Relaxed structures: Cu2ZnSiTe4

In Cu2ZnSiTe4, one Zn atom in 4 was replaced by Se, Sn or Pt. All runs used one cell of 32 atoms, in which the atoms and the lattice relaxed.

Se substituting for Zn in Cu2ZnSiTe4 (I-42m), 1 in 4, relaxed in r2SCAN:
32
Lattice="6.0616 6.0616 0 -6.0587 6.0587 -0.0463 6.1052 -0.0436 11.8254" pbc="T T T"
Se 0.445 11.678 0.385
Te -1.584 4.494 1.448
Te 1.568 7.645 1.448
Te 1.765 1.728 1.664
Te 4.333 4.297 1.664
Cu -0.022 3.071 2.9
Cu 2.991 6.084 2.9
Cu -2.956 6.038 2.963
Cu 0.023 9.018 2.963
Te 1.464 4.598 4.344
Te 4.574 7.549 4.288
Te 1.442 10.681 4.304
Te -1.419 7.48 4.397
Zn 3.018 9.105 5.838
Zn 3.033 3.029 5.881
Si 0.028 6.034 5.914
Si 6.02 6.103 5.851
Te 4.611 4.594 7.393
Te 1.487 7.524 7.403
Te 7.529 7.512 7.393
Te 4.599 10.636 7.403
Cu 6.06 3.04 8.819
Cu 3.053 6.056 8.803
Cu 9.083 6.063 8.819
Cu 6.067 9.07 8.803
Te 4.482 1.579 10.166
Te 1.674 4.387 10.188
Te 7.637 4.486 10.229
Te 4.521 7.602 10.235
Si 3.125 2.937 11.707
Si 9.094 3.029 11.752
Zn 6.09 6.033 11.785

Se substituting for Zn in Cu2ZnSiTe4 (I-42m), 1 in 4, relaxed in PBEsol:
32
Lattice="6.0152 6.0152 0 -6.0141 6.0141 -0.0414 6.055 -0.0398 11.7051" pbc="T T T"
Se 0.433 11.597 0.393
Te -1.571 4.472 1.448
Te 1.544 7.586 1.448
Te 1.747 1.713 1.67
Te 4.302 4.268 1.67
Cu -0.031 3.049 2.871
Cu -2.937 5.993 2.94
Cu 2.966 6.046 2.871
Cu 0.022 8.952 2.94
Te 4.526 7.504 4.235
Te 1.432 10.598 4.25
Te 1.459 4.556 4.279
Te -1.419 7.434 4.344
Zn 3.005 3.01 5.816
Si 5.971 6.059 5.798
Zn 2.988 9.042 5.78
Si 0.028 5.987 5.856
Te 4.565 4.544 7.336
Te 1.482 7.479 7.343
Te 7.486 7.465 7.336
Te 4.551 10.549 7.343
Cu 6.007 3.008 8.735
Cu 3.031 6.014 8.711
Cu 9.022 6.023 8.735
Cu 6.016 9 8.711
Te 4.476 1.539 10.081
Te 1.656 4.359 10.056
Te 7.561 4.469 10.102
Te 4.489 7.542 10.117
Si 3.092 2.923 11.589
Si 9.016 3.015 11.623
Zn 6.036 5.994 11.665

Sn substituting for Zn in Cu2ZnSiTe4 (I-42m), 1 in 4, spin-polarized, relaxed in r2SCAN:
{"group": "I-4m2", "cell": {"a": 8.596, "c": 23.746}, "sites": [["Cu", "16j", 0.2412, 0.2479, 0.6271], ["Si", "4e", 0, 0, 0.2473], ["Si", "4f", 0, 0.5, 0.0021], ["Sn", "2a", 0, 0, 0], ["Te", "8i", 0, 0.2371, 0.3125], ["Te", "8i", 0, 0.2438, 0.8157], ["Te", "8i", 0, 0.2583, 0.5636], ["Te", "8i", 0, 0.2811, 0.0741], ["Zn", "2b", 0, 0, 0.5], ["Zn", "2c", 0, 0.5, 0.25], ["Zn", "2d", 0, 0.5, 0.75]]}

Sn substituting for Zn in Cu2ZnSiTe4 (I-42m), 1 in 4, spin-polarized, relaxed in PBEsol:
{"group": "I-4m2", "cell": {"a": 8.531, "c": 23.514}, "sites": [["Cu", "16j", 0.2411, 0.248, 0.6272], ["Si", "4e", 0, 0, 0.2473], ["Si", "4f", 0, 0.5, 0.0019], ["Sn", "2a", 0, 0, 0], ["Te", "8i", 0, 0.2386, 0.3132], ["Te", "8i", 0, 0.2451, 0.8162], ["Te", "8i", 0, 0.2569, 0.5643], ["Te", "8i", 0, 0.2805, 0.075], ["Zn", "2b", 0, 0, 0.5], ["Zn", "2c", 0, 0.5, 0.25], ["Zn", "2d", 0, 0.5, 0.75]]}

Pt substituting for Zn in Cu2ZnSiTe4 (I-42m), 1 in 4, relaxed in r2SCAN:
{"group": "I-4m2", "cell": {"a": 8.441, "c": 23.757}, "sites": [["Cu", "16j", 0.2479, 0.2501, 0.1242], ["Pt", "2a", 0, 0, 0], ["Si", "4e", 0, 0, 0.2501], ["Si", "4f", 0, 0.5, 0.0012], ["Te", "8i", 0, 0.2422, 0.8151], ["Te", "8i", 0, 0.2431, 0.3154], ["Te", "8i", 0, 0.2523, 0.0635], ["Te", "8i", 0, 0.2584, 0.5643], ["Zn", "2b", 0, 0, 0.5], ["Zn", "2c", 0, 0.5, 0.25], ["Zn", "2d", 0, 0.5, 0.75]]}

Pt substituting for Zn in Cu2ZnSiTe4 (I-42m), 1 in 4, relaxed in PBEsol:
{"group": "I-4m2", "cell": {"a": 8.388, "c": 23.52}, "sites": [["Cu", "16j", 0.2485, 0.2501, 0.1243], ["Pt", "2a", 0, 0, 0], ["Si", "4e", 0, 0, 0.2501], ["Si", "4f", 0, 0.5, 0.0015], ["Te", "8i", 0, 0.2436, 0.8158], ["Te", "8i", 0, 0.2444, 0.316], ["Te", "8i", 0, 0.2508, 0.0643], ["Te", "8i", 0, 0.2574, 0.5648], ["Zn", "2b", 0, 0, 0.5], ["Zn", "2c", 0, 0.5, 0.25], ["Zn", "2d", 0, 0.5, 0.75]]}
